Crystal record: MgPb4Se3S2 (Immm)

This crystal was built from MgPb4S5 (Immm; itself made from PbS by substitution) by replacing 60% of the S by Se in an ordered pattern.

How was it computed?
We optimised the atoms and lattice with plane-wave PBEsol in our DFT code, keeping the symmetry. We then ran the hybrid HSE06 (VASP) on the result. For comparison we relaxed it with the machine-learned potential PET-MAD-S 1.6.

Computing times, on virtual CPUs of a shared AMD EPYC server
Method | k-points | One run
PBEsol (our DFT code) | 7×7×7 | 85 s on 1 CPU
r2SCAN (our DFT code) | 7×7×7 | 70 s on 1 CPU
TASK (VASP) | 7×7×7 | not given
PBE0 (VASP) | 4×4×4 | not given
HSE06 (VASP) | 4×4×4 | not given
PET-MAD-S 1.6 | n/a | under 1 s on 1 CPU
One run is the wall time to compute the 10-atom cell from scratch, at fixed geometry with those k-points, plus any analysis of its bands, orbitals and charges, which differs between methods.

Spin-orbit coupling is left out of the properties listed below, though the crystal holds Pb. The formation energy's elemental references include the S8 molecule.

What does the calculation predict?
Property | PBEsol | HSE06 | PET-MAD-S 1.6
Band gap (eV) | 0.20 | 0.74 | n/a
Formation energy (eV/atom) | −0.665 | n/a | −0.821
Volume per atom (Å³) | 25.74 | n/a | 26.59
Bulk modulus (GPa) | 57 | n/a | n/a

PBE0 typically makes a semiconductor's gap 0.5 eV too wide. The hybrid PBE0 in the program VASP disagrees on the band gap, giving 1.28 eV. TASK in the program VASP disagrees on the band gap, giving 1.28 eV.

What is known of its stability?
At 0 K, PBEsol finds no imaginary vibration at the zone centre, though r2SCAN in our DFT code finds it unstable against strain.

Where are the atoms?
The crystal is orthorhombic (Immm). Its primitive cell in extended XYZ format, in Å:
10
Lattice="-4.1316 0 0 0 5.9358 0 2.0658 -2.9679 -10.4948" pbc="T T T"
Mg 0 0 0
Se 0 2.968 0
Se -2.066 0 -6.166
Se 0 2.968 -4.329
S 0 2.968 -8.747
S -2.066 0 -1.748
Pb 0 0 -8.41
Pb -2.066 2.968 -6.506
Pb 0 0 -3.989
Pb -2.066 2.968 -2.085